Hexagonal Hg6PSb from first principles

The starting structure is that of Hg3Sb (P6_3/mmc), with half of the Sb replaced by P in one ordered arrangement.

How was it computed?
Quantum ESPRESSO relaxed the cell in PBE+D3(BJ), with GBRV 1.5 ultrasoft PBE pseudopotentials, cutoffs of 45 Ry for the orbitals and 360 Ry for the density, and Gaussian smearing of 0.1 eV.

Computing times, on virtual CPUs of a shared server
Method | k-points | One run
PBE+D3(BJ) (Quantum ESPRESSO) | 7×7×7 | 1.7 min on 4 CPUs
SCAN (VASP) | 7×7×7 | not given
One run is the wall time to compute the 8-atom cell from scratch, at fixed geometry with those k-points, plus any analysis of its bands, orbitals and charges, which differs between methods.

A machine-learned potential finds that this structure, once disturbed, distorts and gains at least 209 meV per atom. The density of states is a broadened average over interpolated bands, and can be 20% or more from the value at the Fermi level itself. The formation energy's elemental references include orthorhombic P.

Where are the atoms?
The crystal is hexagonal (P-6m2). Its primitive cell in POSCAR format:
Hg6PSb
1.0
6.1222 0 0
-3.0611 5.302 0
0 0 5.756
P Sb Hg
1 1 6
Direct
0.6667 0.3333 0
0.3333 0.6667 0.5
0.339 0.1695 0.5
0.8305 0.1695 0.5
0.8305 0.661 0.5
0.6668 0.8334 0
0.1666 0.8334 0
0.1666 0.3332 0

What is known of its stability?
In PBE+D3(BJ) it is unstable against its elements.

What does the calculation predict?
Method | Formation energy (eV/atom) | Volume per atom (Å³) | Density of states at E_F (states/eV per atom)
PBE+D3(BJ) | 0.281 | 23.35 | 0.47

It has no band gap in PBE+D3(BJ). Local-orbital LDA in the program SIESTA disagrees on the volume per atom, giving 20.44 Å³.